Computed properties of In3BP2As2 (Amm2)

In3BP2As2 was derived from In3GaP2As2 (Amm2; itself made from In2PAs by substitution) by replacing Ga by B.

We optimised the atoms and lattice with plane-wave r2SCAN in our DFT code, keeping the symmetry. For comparison we relaxed it with the hybrid HSE06 (our DFT code) and PBEsol (our DFT code).

Computing times, on virtual CPUs of a shared AMD EPYC server
Method | k-points | One run
r2SCAN (our DFT code) | 10×6×6 | 2.4 min on 1 CPU
PBEsol (our DFT code) | 10×6×6 | 85 s on 1 CPU
r2SCAN+D4 (VASP) | 10×6×6 | not given
mTASK (VASP) | 10×6×6 | not given
HSE06 (our DFT code) | 10×6×6 | 99 s on 8 CPUs
CAM-B3LYP (our DFT code) | 4×2×2 | 69 s on 1 CPU
One run is the wall time to compute the 8-atom cell from scratch, at fixed geometry with those k-points, plus any analysis of its bands, orbitals and charges, which differs between methods. Semilocal runs correct the energies, forces and stresses of CAM-B3LYP (our DFT code) for a coarse k-mesh, and a single run's time leaves them out.

A machine-learned potential finds that this structure, once disturbed, distorts and gains at least 32 meV per atom. The formation energy's elemental references include orthorhombic P.

The crystal is orthorhombic (Amm2). Its primitive cell in JSON:
{"lattice_angstrom": [[3.9965, 0.0, 0.0], [0.0, 4.0356, 5.7535], [0.0, -4.0356, 5.7535]], "species": ["P", "P", "B", "As", "As", "In", "In", "In"], "fractional": [[0.0, 0.7244, 0.7244], [0.0, 0.2505, 0.2505], [0.5, 0.623, 0.623], [0.5, 0.7334, 0.3], [0.5, 0.3, 0.7334], [0.0, 0.6243, 0.1187], [0.5, 0.1257, 0.1257], [0.0, 0.1187, 0.6243]]}

At 0 K, r2SCAN finds it unstable, with imaginary vibration at the zone centre (down to 99i cm⁻¹).

Property | r2SCAN | HSE06 | PBEsol
Band gap (eV) | 0.00 | 0.17 | 0.00
Formation energy (eV/atom) | −0.072 | −0.034 | 0.060
Volume per atom (Å³) | 23.20 | 23.07 | 22.79
Highest TO phonon at Γ (cm⁻¹) | 542 | 561 | 537

It has no band gap in r2SCAN. The hybrid CAM-B3LYP in the program VASP has no result, as it failed a test of convergence. The tight-binding model GFN1-xTB has no result, as it failed a test of convergence.